Crystal record: Mg4SnSi3N8 (P-4)

The starting structure is that of MgSiN2 (I-42d), with 1/4 of the Si replaced by Sn in one ordered arrangement.

PBEsol: plane-wave DFT (VASP), gave the structure
HSE06@PBE: hybrid DFT (GPAW), at the PBEsol geometry
PET-OMat-S+D3(BJ): machine-learned potential, relaxed for itself

Computing times, on virtual CPUs of a shared server
Method | k-points | One run
PBEsol (VASP) | 5×5×3 | not given
GLLB-SC (GPAW) | 5×5×3 | 3 min on 2 CPUs
HSE06@PBE (GPAW) | 3×3×2 | 2.5 min on 4 CPUs
PET-OMat-S+D3(BJ) | n/a | under 1 s on 1 CPU
One run is the wall time to compute the 16-atom cell from scratch, at fixed geometry with those k-points, plus any analysis of its bands, orbitals and charges, which differs between methods.

The HSE06@PBE k-mesh misses a band edge, which was reached by a step of 0.20 eV along the PBEsol bands.

data_Mg4SnSi3N8
_symmetry_space_group_name_H-M 'P-4'
_symmetry_Int_Tables_number 81
_cell_length_a 4.659
_cell_length_b 4.659
_cell_length_c 8.401
_cell_angle_alpha 90
_cell_angle_beta 90
_cell_angle_gamma 90
loop_
_atom_site_label
_atom_site_fract_x
_atom_site_fract_y
_atom_site_fract_z
N1 0.2165 0.2744 0.1477
N2 0.3104 0.2452 0.6148
Mg1 0.5 0 0.2714
Mg2 0.5 0.5 0
Mg3 0 0 0.5
Si1 0 0.5 0.2653
Si2 0.5 0.5 0.5
Sn1 0 0 0

Mg has 4 N at 2.08 to 2.11 Å; Si has 4 N at 1.76 to 1.77 Å; Sn has 4 N at 2.05 Å.

Property | Method and value
Band gap (eV) | PBEsol gives 2.84, HSE06@PBE gives 4.19
Formation energy (eV/atom) | PBEsol gives −1.063, PET-OMat-S+D3(BJ) gives −1.103
Volume per atom (Å³) | PBEsol gives 11.40, PET-OMat-S+D3(BJ) gives 11.36
Bulk modulus (GPa) | PBEsol gives 166, PET-OMat-S+D3(BJ) gives 162
Harmonic-mean electron mass (m_e) | PBEsol gives 0.320
Harmonic-mean hole mass (m_e) | PBEsol gives 1.58

In PBEsol the gap is indirect; the valence edge is mainly N p.

At 0 K, PBEsol finds no imaginary vibration at the zone centre.